Relaxed structures from a DFT study of Al on Si's site in Si3N4 (P31c)

They can include metastable forms and reference structures, such as a clean host or a free molecule. Learned potentials proposed many of the starting structures, and made any amorphous part.

A periodic cell (48 N and 36 Si atoms), relaxed in r2SCAN:
84
Lattice="3.8763 -6.7139 5.6197 -7.7525 0 5.6197 -3.8763 -6.7139 -5.6197" pbc="T T T"
N -3.876 -6.714 -3.974
N -2.669 -8.851 -2.593
N -6.33 -6.691 -2.593
N -2.629 -4.6 -2.593
N -1.689 -11.114 -1.278
N -5.036 -9.334 -1.278
N -8.78 -6.408 -1.278
N -1.028 -6.408 -1.278
N -5.565 -4.4 -1.278
N -1.159 -2.62 -1.278
Si -3.563 -8.415 -1.168
N -3.876 -6.714 -1.164
Si -5.507 -6.135 -1.168
Si -2.559 -5.591 -1.168
Si -1.35 -9.987 -0.001
Si -6.181 -9.604 -0.001
Si -7.974 -7.265 -0.001
Si -0.221 -7.265 -0.001
Si -5.227 -3.273 -0.001
Si -2.304 -2.89 -0.001
N -2.629 -8.828 0.217
N -6.33 -6.737 0.217
N -2.669 -4.577 0.217
N -1.159 -10.808 1.532
N -5.565 -9.028 1.532
N -8.78 -7.02 1.532
N -1.028 -7.02 1.532
N -5.036 -4.094 1.532
N -1.689 -2.314 1.532
Si 0.314 -11.726 1.642
Si -10.312 -7.836 1.642
Si -2.559 -7.836 1.642
Si -5.507 -7.293 1.642
N -3.876 -6.714 1.646
Si -3.563 -5.012 1.642
Si -1.63 -0.579 1.642
N -3.876 -11.19 2.497
N -7.753 -4.476 2.497
N 0 -4.476 2.497
Si -4.098 -12.877 2.809
Si -2.304 -10.538 2.809
Si -5.227 -10.154 2.809
Si -7.974 -6.163 2.809
Si -0.221 -6.163 2.809
Si -6.181 -3.824 2.809
Si 1.572 -3.824 2.809
Si -9.103 -3.44 2.809
Si -1.35 -3.441 2.809
N -6.506 -11.314 3.026
N -2.669 -8.851 3.026
N -6.33 -6.691 3.027
N 1.422 -6.691 3.027
N -2.629 -4.6 3.027
N -6.546 -2.137 3.027
N -5.036 -9.334 4.342
N -1.028 -6.408 4.342
N -5.566 -4.4 4.342
Si -6.436 -12.305 4.452
Si -3.563 -8.415 4.452
N -3.876 -6.714 4.455
Si -5.507 -6.135 4.452
Si 2.246 -6.135 4.452
Si -2.559 -5.591 4.452
Si -7.439 -1.702 4.452
N -7.753 -8.952 5.307
N 0 -8.952 5.307
N -3.876 -2.238 5.307
Si -6.181 -9.604 5.619
Si -0.222 -7.265 5.619
Si -5.227 -3.273 5.619
N -6.546 -11.291 5.836
N -2.629 -8.828 5.836
N -6.33 -6.737 5.836
N 1.422 -6.737 5.836
N -2.669 -4.577 5.836
N -6.506 -2.114 5.836
N -5.565 -9.028 7.152
N -1.028 -7.02 7.152
N -5.036 -4.094 7.152
Si -2.559 -7.836 7.261
Si -5.507 -7.293 7.261
N -3.876 -6.714 7.265
Si -3.563 -5.012 7.261
N -3.876 -6.714 10.075

A periodic cell (1 Al, 48 N and 35 Si atoms, charge -1), relaxed in r2SCAN:
84
Lattice="3.8763 -6.7139 5.6197 -7.7525 0 5.6197 -3.8763 -6.7139 -5.6197" pbc="T T T"
N -3.867 -6.724 -3.976
N -2.684 -8.863 -2.595
N -6.338 -6.699 -2.584
N -2.608 -4.606 -2.59
N -1.692 -11.189 -1.366
N -5.041 -9.33 -1.285
N -8.787 -6.405 -1.271
N -1.024 -6.392 -1.269
N -1.154 -2.629 -1.277
Si -3.564 -8.406 -1.156
N -3.886 -6.695 -1.18
Si -5.513 -6.126 -1.164
Si -2.558 -5.588 -1.163
N -5.604 -4.395 -1.241
Al -1.344 -10.014 -0.019
Si -6.176 -9.599 -0.001
Si -7.976 -7.261 0.003
Si -0.21 -7.268 0
Si -5.233 -3.267 0.01
Si -2.305 -2.886 0
N -2.689 -8.783 0.23
N -6.332 -6.737 0.224
N -2.674 -4.571 0.222
N -5.58 -9.025 1.541
N -8.776 -7.028 1.54
N -1.04 -7.013 1.527
N -5.029 -4.079 1.541
N -1.689 -2.311 1.532
N -1.154 -10.858 1.613
Si -10.311 -7.846 1.648
Si -2.572 -7.835 1.629
Si -1.626 -0.571 1.644
Si 0.302 -11.726 1.658
Si -5.508 -7.289 1.651
N -3.887 -6.696 1.669
Si -3.563 -5.006 1.65
N -3.874 -11.186 2.502
N -7.744 -4.477 2.491
N -0.009 -4.489 2.469
Si -4.099 -12.869 2.816
Si -2.294 -10.533 2.821
Si -5.222 -10.154 2.815
Si -7.977 -6.162 2.819
Si -0.223 -6.177 2.802
Si -6.178 -3.821 2.809
Si 1.566 -3.841 2.8
Si -9.096 -3.442 2.802
Si -1.343 -3.442 2.806
N -6.502 -11.316 3.028
N -2.664 -8.84 3.033
N 1.392 -6.77 3.028
N -6.331 -6.685 3.037
N -2.631 -4.592 3.034
N -6.543 -2.135 3.028
N -5.014 -9.346 4.347
N -1.027 -6.402 4.345
N -5.557 -4.393 4.334
Si 2.235 -6.159 4.423
Si -6.452 -12.303 4.46
Si -3.558 -8.413 4.452
N -3.875 -6.71 4.467
Si -5.506 -6.127 4.462
Si -2.558 -5.587 4.455
Si -7.437 -1.706 4.455
N -0.004 -8.952 5.308
N -7.69 -8.898 5.259
N -3.872 -2.232 5.298
Si -6.189 -9.596 5.611
Si -0.22 -7.262 5.621
Si -5.219 -3.269 5.611
N -6.552 -11.29 5.844
N -2.626 -8.812 5.845
N 1.425 -6.751 5.832
N -2.668 -4.572 5.841
N -6.498 -2.115 5.834
N -6.327 -6.682 5.86
N -5.535 -9.034 7.139
N -5.036 -4.084 7.134
N -1.028 -7.013 7.156
Si -2.562 -7.825 7.269
Si -5.511 -7.3 7.257
N -3.881 -6.706 7.276
Si -3.57 -5.003 7.268
N -3.878 -6.729 10.074

A periodic cell (1 Al, 48 N and 35 Si atoms, charge +1), relaxed in r2SCAN:
84
Lattice="3.8763 -6.7139 5.6197 -7.7525 0 5.6197 -3.8763 -6.7139 -5.6197" pbc="T T T"
N -3.853 -6.736 -3.982
N -2.637 -8.866 -2.631
N -6.329 -6.709 -2.579
N -2.631 -4.568 -2.594
N -1.687 -11.276 -1.422
N -8.789 -6.38 -1.254
N -0.997 -6.196 -1.276
N -4.947 -9.342 -1.238
Si -3.486 -8.382 -1.225
N -3.858 -6.694 -1.183
Si -5.503 -6.14 -1.159
Si -2.573 -5.53 -1.16
N -5.597 -4.407 -1.222
N -1.147 -2.636 -1.245
N -0.776 -8.665 -0.348
Al -1.294 -10.313 0.002
Si -6.152 -9.6 -0.004
Si -7.966 -7.267 0.002
Si -0.322 -7.078 0.028
Si -5.221 -3.281 0.026
Si -2.308 -2.876 0.033
N -2.345 -8.682 0.122
N -6.319 -6.751 0.22
N -2.692 -4.555 0.235
N -5.526 -9.032 1.529
N -8.778 -7.001 1.528
Si -10.29 -7.849 1.62
Si -5.497 -7.295 1.638
N -1.068 -6.877 1.573
N -3.868 -6.72 1.648
N -5.026 -4.092 1.555
N -1.679 -2.313 1.558
Si -1.621 -0.581 1.647
Si 0.286 -11.755 1.709
N -1.182 -10.942 1.664
Si -2.509 -7.789 1.671
Si -3.555 -5.005 1.662
N -7.742 -4.459 2.436
N -3.876 -11.201 2.516
N 0.009 -4.476 2.483
Si -4.093 -12.89 2.825
Si -5.231 -10.188 2.772
Si -7.968 -6.136 2.792
Si -6.176 -3.824 2.803
Si 1.586 -3.848 2.774
Si -1.322 -3.438 2.826
Si -2.303 -10.564 2.857
Si -0.221 -6.139 2.853
Si -9.078 -3.46 2.869
N -6.524 -11.317 3.011
N -2.653 -8.855 3.008
N 1.368 -6.819 3.003
N -6.339 -6.705 3.015
N -2.626 -4.577 3.05
N -6.549 -2.142 3.024
N -5.009 -9.35 4.325
N -5.59 -4.42 4.339
Si -6.475 -12.332 4.408
Si -3.513 -8.384 4.436
N -1.028 -6.398 4.373
Si -5.522 -6.153 4.435
Si 2.226 -6.239 4.392
N -3.881 -6.706 4.452
Si -2.556 -5.577 4.461
Si -7.421 -1.727 4.459
N -0.006 -8.95 5.327
N -3.853 -2.239 5.293
Si -0.221 -7.266 5.641
Si -5.206 -3.283 5.594
Si -5.825 -9.788 5.707
N -6.68 -11.237 5.792
N -2.634 -8.828 5.837
N -6.367 -6.849 5.787
N 1.433 -6.766 5.831
N -2.656 -4.574 5.845
N -6.473 -2.12 5.821
N -5.043 -4.117 7.106
N -5.525 -9.061 7.171
Si -5.53 -7.31 7.237
N -1.036 -7.019 7.17
Si -3.58 -5.019 7.243
Si -2.567 -7.835 7.266
N -3.902 -6.724 7.252
N -3.878 -6.756 10.062

A periodic cell (1 Al, 48 N and 35 Si atoms, charge -1), relaxed in r2SCAN:
84
Lattice="3.8763 -6.7139 5.6197 -7.7525 0 5.6197 -3.8763 -6.7139 -5.6197" pbc="T T T"
N -3.879 -6.716 -3.979
N -2.67 -8.852 -2.611
N -6.332 -6.7 -2.592
N -2.629 -4.608 -2.591
N -1.647 -11.121 -1.292
N -5.058 -9.315 -1.294
N -8.788 -6.416 -1.284
N -1.03 -6.408 -1.274
N -5.552 -4.425 -1.264
N -1.164 -2.619 -1.277
Si -3.554 -8.436 -1.17
N -3.873 -6.729 -1.174
Si -5.502 -6.153 -1.161
Si -2.565 -5.601 -1.157
Si -1.363 -9.985 -0.001
Si -6.18 -9.599 -0.004
Si -7.987 -7.271 -0.005
Si -0.211 -7.259 0.013
Si -5.237 -3.264 -0.009
Si -2.317 -2.889 -0.005
N -2.652 -8.896 0.17
N -6.355 -6.744 0.21
N -2.685 -4.569 0.214
N -1.161 -10.817 1.536
N -5.575 -9.023 1.533
N -8.79 -7.015 1.527
N -0.956 -6.973 1.519
N -5.036 -4.038 1.539
N -1.692 -2.313 1.522
Si 0.309 -11.727 1.643
Si -10.317 -7.839 1.637
Si -5.52 -7.278 1.639
N -3.956 -6.647 1.648
Si -3.59 -5.002 1.644
Si -1.633 -0.58 1.64
Al -2.567 -7.828 1.657
N -3.873 -11.198 2.501
N -7.756 -4.474 2.497
N 0.01 -4.459 2.516
Si -4.096 -12.879 2.809
Si -2.3 -10.536 2.829
Si -5.212 -10.145 2.811
Si -7.987 -6.164 2.815
Si -0.203 -6.156 2.793
Si -6.185 -3.816 2.807
Si 1.584 -3.822 2.813
Si -9.109 -3.443 2.811
Si -1.353 -3.438 2.807
N -6.498 -11.311 3.024
N -6.357 -6.702 3.031
N 1.443 -6.681 3.027
N -2.634 -4.589 3.022
N -6.55 -2.132 3.039
N -2.649 -8.899 3.112
N -1.013 -6.388 4.338
N -5.566 -4.406 4.334
N -5.047 -9.333 4.351
Si -5.495 -6.147 4.433
Si 2.258 -6.131 4.449
Si -2.555 -5.591 4.438
Si -6.435 -12.3 4.45
Si -3.559 -8.43 4.462
N -3.864 -6.719 4.458
Si -7.443 -1.702 4.457
N -7.754 -8.953 5.309
N -0.007 -8.942 5.291
N -3.884 -2.243 5.304
Si -6.19 -9.599 5.622
Si -0.221 -7.256 5.609
Si -5.228 -3.283 5.614
N -6.54 -11.293 5.841
N -6.301 -6.751 5.817
N 1.425 -6.734 5.832
N -2.666 -4.576 5.83
N -6.506 -2.121 5.834
N -2.645 -8.833 5.864
N -1.023 -7.024 7.15
N -5.032 -4.098 7.147
N -5.568 -9.028 7.158
Si -2.556 -7.837 7.271
Si -5.502 -7.29 7.257
N -3.868 -6.712 7.273
Si -3.555 -5.011 7.258
N -3.869 -6.716 10.083

A periodic cell (1 Al, 48 N and 35 Si atoms, charge +1), relaxed in r2SCAN:
84
Lattice="3.8763 -6.7139 5.6197 -7.7525 0 5.6197 -3.8763 -6.7139 -5.6197" pbc="T T T"
N -3.88 -6.717 -3.952
N -2.673 -8.85 -2.603
N -6.327 -6.693 -2.588
N -2.627 -4.613 -2.582
N -1.655 -11.118 -1.293
N -5.057 -9.323 -1.294
N -8.784 -6.413 -1.283
N -1.023 -6.408 -1.275
N -5.556 -4.42 -1.266
N -1.166 -2.622 -1.276
Si -3.562 -8.455 -1.164
Si -5.518 -6.139 -1.154
N -3.873 -6.729 -1.129
Si -2.545 -5.591 -1.149
Si -1.356 -9.993 -0.006
Si -6.189 -9.601 -0.01
Si -7.991 -7.274 -0.007
Si -0.202 -7.259 0.003
Si -5.234 -3.261 -0.015
Si -2.318 -2.884 -0.007
N -2.642 -8.89 0.175
N -6.351 -6.752 0.213
N -2.691 -4.568 0.22
N -1.16 -10.813 1.534
N -5.579 -9.035 1.531
N -8.787 -7.015 1.529
N -0.944 -6.967 1.516
N -5.043 -4.038 1.534
N -1.698 -2.315 1.526
Si -10.304 -7.841 1.642
Si -5.543 -7.305 1.643
Si -3.593 -4.971 1.649
Si -1.643 -0.588 1.646
Si 0.308 -11.714 1.651
Al -2.537 -7.834 1.665
N -3.952 -6.655 1.662
N -3.876 -11.2 2.491
N -7.759 -4.471 2.489
N 0.013 -4.455 2.504
Si -4.096 -12.88 2.809
Si -2.303 -10.548 2.822
Si -5.219 -10.155 2.808
Si -7.988 -6.153 2.808
Si -0.192 -6.147 2.797
Si -6.193 -3.812 2.804
Si 1.588 -3.822 2.809
Si -9.11 -3.442 2.811
Si -1.35 -3.438 2.8
N -6.502 -11.32 3.024
N -6.352 -6.694 3.028
N 1.451 -6.677 3.024
N -2.629 -4.596 3.022
N -6.556 -2.127 3.035
N -2.665 -8.905 3.107
N -5.054 -9.342 4.348
N -1.005 -6.391 4.335
N -5.57 -4.397 4.331
N -3.865 -6.718 4.428
Si -5.509 -6.124 4.431
Si -2.533 -5.587 4.441
Si -6.424 -12.298 4.454
Si -3.573 -8.452 4.464
Si 2.252 -6.123 4.453
Si -7.449 -1.714 4.458
N -7.755 -8.951 5.303
N -0.007 -8.942 5.285
N -3.886 -2.242 5.295
Si -6.192 -9.606 5.625
Si -0.215 -7.257 5.609
Si -5.231 -3.277 5.611
N -6.547 -11.298 5.845
N -6.291 -6.757 5.811
N 1.432 -6.738 5.834
N -2.675 -4.579 5.828
N -6.509 -2.114 5.838
N -2.641 -8.823 5.857
N -1.017 -7.022 7.147
N -5.032 -4.092 7.142
N -5.573 -9.033 7.157
Si -2.541 -7.836 7.272
Si -5.509 -7.305 7.257
N -3.869 -6.714 7.256
Si -3.561 -4.999 7.259
N -3.868 -6.716 10.09

A periodic cell (1 Al, 48 N and 35 Si atoms, charge +1, atomic moments summing to 1.4 μB), relaxed in r2SCAN:
84
Lattice="3.8763 -6.7139 5.6197 -7.7525 0 5.6197 -3.8763 -6.7139 -5.6197" pbc="T T T"
N -3.88 -6.719 -3.947
N -2.664 -8.849 -2.606
N -6.327 -6.699 -2.588
N -2.634 -4.608 -2.585
N -1.653 -11.122 -1.3
N -5.055 -9.325 -1.295
N -8.782 -6.41 -1.281
N -1.027 -6.404 -1.274
N -5.553 -4.421 -1.263
N -1.165 -2.618 -1.274
Si -3.56 -8.45 -1.173
Si -5.52 -6.14 -1.155
Si -2.554 -5.587 -1.153
N -3.875 -6.729 -1.108
Si -1.37 -10.006 -0.001
Si -6.187 -9.603 -0.007
Si -7.991 -7.269 -0.005
Si -0.193 -7.238 -0.004
Si -5.239 -3.26 -0.011
Si -2.317 -2.884 -0.007
N -2.65 -8.901 0.165
N -6.352 -6.742 0.215
N -2.681 -4.571 0.221
N -1.159 -10.817 1.536
N -5.571 -9.03 1.528
N -8.791 -7.014 1.529
N -0.938 -6.963 1.514
N -5.048 -4.04 1.537
N -1.694 -2.315 1.525
Si 0.312 -11.726 1.648
Si -10.31 -7.838 1.636
Si -5.56 -7.3 1.644
Si -3.594 -4.956 1.645
Si -1.638 -0.582 1.644
Al -2.544 -7.846 1.657
N -3.959 -6.646 1.661
N -3.876 -11.201 2.5
N -7.761 -4.468 2.498
N 0.011 -4.461 2.522
Si -4.096 -12.886 2.81
Si -2.301 -10.549 2.83
Si -5.224 -10.158 2.805
Si -7.991 -6.152 2.806
Si -0.186 -6.16 2.813
Si -6.193 -3.806 2.806
Si 1.597 -3.817 2.801
Si -9.112 -3.439 2.817
Si -1.361 -3.433 2.801
N -6.508 -11.316 3.023
N -6.36 -6.702 3.033
N 1.451 -6.687 3.022
N -2.631 -4.596 3.019
N -6.553 -2.125 3.037
N -2.651 -8.905 3.108
N -5.058 -9.336 4.342
N -1.008 -6.392 4.339
N -5.567 -4.398 4.329
N -3.868 -6.72 4.389
Si -5.514 -6.125 4.428
Si 2.259 -6.139 4.45
Si -2.535 -5.584 4.438
Si -6.429 -12.303 4.45
Si -3.564 -8.454 4.462
Si -7.446 -1.706 4.456
N -7.756 -8.95 5.341
N -0.007 -8.942 5.295
N -3.883 -2.24 5.303
Si -6.174 -9.616 5.634
Si -0.215 -7.257 5.615
Si -5.23 -3.277 5.608
N -6.544 -11.3 5.842
N -6.29 -6.745 5.814
N 1.43 -6.732 5.834
N -2.667 -4.581 5.825
N -6.511 -2.119 5.838
N -2.648 -8.828 5.858
N -1.02 -7.024 7.149
N -5.029 -4.095 7.139
N -5.572 -9.029 7.159
N -3.865 -6.713 7.231
Si -2.547 -7.839 7.269
Si -5.499 -7.297 7.252
Si -3.555 -5.007 7.253
N -3.867 -6.715 10.081

A periodic cell (1 Al, 48 N and 35 Si atoms, atomic moments summing to 0.7 μB), relaxed in r2SCAN:
84
Lattice="3.8763 -6.7139 5.6197 -7.7525 0 5.6197 -3.8763 -6.7139 -5.6197" pbc="T T T"
N -3.879 -6.719 -3.95
N -2.667 -8.848 -2.606
N -6.33 -6.704 -2.591
N -2.632 -4.614 -2.589
N -1.648 -11.124 -1.295
N -5.06 -9.319 -1.3
N -8.785 -6.415 -1.285
N -1.022 -6.406 -1.277
N -5.556 -4.424 -1.266
N -1.166 -2.625 -1.281
Si -3.554 -8.459 -1.165
Si -5.519 -6.144 -1.161
Si -2.546 -5.594 -1.156
N -3.874 -6.732 -1.117
Si -1.36 -9.991 -0.007
Si -6.186 -9.605 -0.015
Si -7.992 -7.275 -0.009
Si -0.203 -7.262 0.007
Si -5.237 -3.262 -0.016
Si -2.316 -2.885 -0.01
N -2.651 -8.902 0.171
N -6.354 -6.746 0.21
N -2.685 -4.571 0.214
N -1.161 -10.816 1.535
N -5.577 -9.037 1.527
N -8.79 -7.019 1.525
N -0.944 -6.965 1.511
N -5.044 -4.043 1.534
N -1.695 -2.315 1.52
Si 0.307 -11.721 1.643
Si -10.312 -7.844 1.638
Si -5.552 -7.304 1.637
N -3.957 -6.653 1.648
Si -3.588 -4.968 1.641
Si -1.638 -0.586 1.64
Al -2.53 -7.846 1.657
N -3.876 -11.205 2.496
N -7.759 -4.475 2.49
N 0.015 -4.458 2.51
Si -4.097 -12.885 2.805
Si -2.305 -10.544 2.823
Si -5.219 -10.161 2.807
Si -7.99 -6.161 2.806
Si -0.191 -6.153 2.787
Si -6.193 -3.812 2.803
Si 1.588 -3.821 2.812
Si -9.112 -3.444 2.806
Si -1.346 -3.439 2.797
N -6.505 -11.323 3.017
N -6.353 -6.701 3.024
N 1.451 -6.685 3.019
N -2.632 -4.594 3.017
N -6.552 -2.129 3.032
N -2.655 -8.904 3.107
N -5.053 -9.343 4.344
N -1.006 -6.391 4.331
N -5.569 -4.402 4.328
Si -6.433 -12.304 4.447
N -3.867 -6.722 4.397
Si -5.511 -6.133 4.429
Si 2.257 -6.13 4.444
Si -2.535 -5.589 4.431
Si -3.565 -8.456 4.455
Si -7.446 -1.71 4.452
N -7.755 -8.954 5.305
N -0.007 -8.943 5.288
N -3.886 -2.245 5.3
Si -6.195 -9.609 5.618
Si -0.214 -7.257 5.605
Si -5.234 -3.28 5.612
N -6.543 -11.302 5.839
N -6.293 -6.753 5.811
N 1.432 -6.734 5.83
N -2.671 -4.584 5.82
N -6.513 -2.119 5.833
N -2.647 -8.83 5.854
N -1.019 -7.029 7.144
N -5.031 -4.092 7.143
N -5.571 -9.035 7.151
N -3.868 -6.716 7.237
Si -2.549 -7.84 7.264
Si -5.505 -7.302 7.25
Si -3.56 -5.008 7.251
N -3.869 -6.721 10.08

A periodic cell (1 Al, 96 N and 71 Si atoms, charge -1), relaxed in r2SCAN:
168
Lattice="0 13.4278 0 11.6288 6.7139 0 -3.8763 6.7139 -11.2395" pbc="T T T"
Si -2.308 10.539 -11.236
Si -1.347 16.867 -11.237
Si 1.576 17.261 -11.238
Si 7.546 19.595 -11.223
N 5.108 17.966 -11.078
N -2.659 8.845 -11.016
N 1.247 11.325 -11.019
N -2.418 13.39 -11.04
N 5.305 13.407 -11.024
N 1.211 15.568 -11.024
N -2.63 18.025 -11.02
N 1.403 20.125 -11.028
N 5.071 22.285 -11.022
N 2.715 9.389 -9.698
N -1.684 11.115 -9.702
N 2.857 13.12 -9.705
N 6.592 16.041 -9.704
N -1.152 16.052 -9.703
N 2.181 17.836 -9.704
N -1.034 19.841 -9.709
N 6.807 19.879 -9.718
N 6.068 24.54 -9.71
Si 1.323 12.309 -9.593
Si 6.122 12.846 -9.597
Si -1.62 12.853 -9.6
N 0.013 13.433 -9.592
N 7.751 13.427 -9.592
Si 0.323 15.135 -9.595
Si 8.059 15.133 -9.597
Si -2.56 19.022 -9.598
Al 5.19 19.026 -9.581
Si 2.236 19.584 -9.595
N 3.798 20.209 -9.585
Si 4.165 21.85 -9.592
N -0.004 8.954 -8.735
N 3.879 15.658 -8.732
N 7.765 22.397 -8.723
Si -0.229 7.266 -8.425
Si 1.568 9.613 -8.428
Si -1.354 9.989 -8.426
Si 3.66 13.979 -8.426
Si -2.296 16.326 -8.424
Si 5.453 16.325 -8.41
Si 2.539 16.712 -8.426
Si 7.553 20.697 -8.445
Si 6.402 23.412 -8.428
N -2.632 8.828 -8.209
N 1.202 11.3 -8.204
N 5.299 13.436 -8.207
N -2.426 13.466 -8.211
N 1.253 15.543 -8.209
N -2.655 18.015 -8.21
N 1.396 20.154 -8.198
N 5.118 22.267 -8.21
N 5.101 17.959 -8.12
N -1.034 7.021 -6.892
N 2.185 9.023 -6.9
N -1.165 10.81 -6.89
N 6.594 10.814 -6.897
N 2.851 13.729 -6.893
N -1.678 15.748 -6.893
N 6.078 15.719 -6.882
N 2.705 17.52 -6.883
N 6.739 20.461 -6.899
Si 2.251 7.283 -6.794
Si 0.31 11.728 -6.782
Si 8.069 11.725 -6.79
N 0.007 13.43 -6.773
N 7.754 13.422 -6.784
Si -1.621 14.013 -6.785
Si 6.124 13.996 -6.783
Si 9.064 14.55 -6.784
Si 1.323 14.552 -6.787
Si 4.196 18.42 -6.77
N 3.88 20.133 -6.767
Si 5.196 21.257 -6.798
N 3.874 11.184 -5.933
N -0.001 17.907 -5.923
N 7.747 17.903 -5.924
Si -0.221 6.168 -5.617
Si 2.524 10.147 -5.623
Si 5.449 10.533 -5.624
Si 3.656 12.87 -5.619
Si -1.349 16.871 -5.617
Si 6.394 16.862 -5.614
Si 1.569 17.252 -5.614
Si 9.316 17.25 -5.615
Si 7.53 19.595 -5.626
N 1.424 6.692 -5.402
N 5.084 8.847 -5.406
N 1.246 11.31 -5.399
N 9 11.313 -5.409
N 5.297 13.397 -5.399
N 1.209 15.562 -5.399
N 8.961 15.561 -5.398
N 5.112 18.01 -5.366
N 9.181 20.116 -5.404
N -1.157 2.614 -4.093
N -1.028 6.409 -4.085
N 2.719 9.331 -4.088
N 6.062 11.109 -4.091
N 2.85 13.119 -4.086
N 6.596 16.045 -4.075
N 2.182 17.827 -4.079
N 9.941 17.824 -4.086
N 6.727 19.835 -4.086
Si 2.25 6.135 -3.981
N 3.881 6.709 -3.966
Si 4.193 8.41 -3.982
Si 1.319 12.303 -3.975
Si 9.068 12.304 -3.984
Si 6.123 12.843 -3.976
N 0.002 13.424 -3.97
N 7.752 13.426 -3.982
Si 0.315 15.127 -3.976
Si 8.067 15.126 -3.972
Si 5.197 19.013 -3.966
Si 9.999 19.558 -3.977
N 7.755 8.948 -3.12
N 0.003 8.95 -3.122
N 3.877 15.666 -3.117
Si -0.22 7.261 -2.803
Si 7.535 7.262 -2.811
Si 1.575 9.6 -2.81
Si 9.331 9.601 -2.811
Si 6.401 9.987 -2.811
Si 3.657 13.978 -2.808
Si 5.451 16.317 -2.8
Si 2.526 16.701 -2.804
Si 10.278 16.695 -2.809
N 1.429 6.741 -2.599
N 5.125 8.823 -2.598
N 1.211 11.288 -2.592
N 8.948 11.282 -2.619
N 5.3 13.451 -2.594
N 1.249 15.538 -2.592
N 9.003 15.536 -2.59
N 5.091 18.005 -2.578
N 9.175 20.154 -2.593
N 2.722 4.091 -1.273
N 6.732 7.026 -1.275
N 2.192 9.027 -1.278
N 9.971 9.013 -1.297
N 6.574 10.819 -1.293
N 2.843 13.729 -1.282
N 10.61 13.735 -1.276
N 6.066 15.742 -1.268
N 10.473 17.519 -1.278
Si 4.191 5.014 -1.162
N 3.888 6.716 -1.17
Si 2.258 7.291 -1.175
Si 10.005 7.291 -1.173
Si 5.199 7.84 -1.169
Si 0.316 11.722 -1.167
Si 8.074 11.709 -1.171
N 0.004 13.421 -1.162
N 7.755 13.42 -1.173
Si 6.128 14.002 -1.161
Si 1.316 14.55 -1.164
Si 9.072 14.54 -1.156
N 0.007 4.472 -0.314
N 3.872 11.191 -0.314
N 7.756 17.912 -0.323
Si 7.538 6.167 0
Si 10.264 10.156 -0.007
Si 3.65 12.877 -0.002
Si 6.403 16.881 0.001
Si 9.323 17.249 -0.002
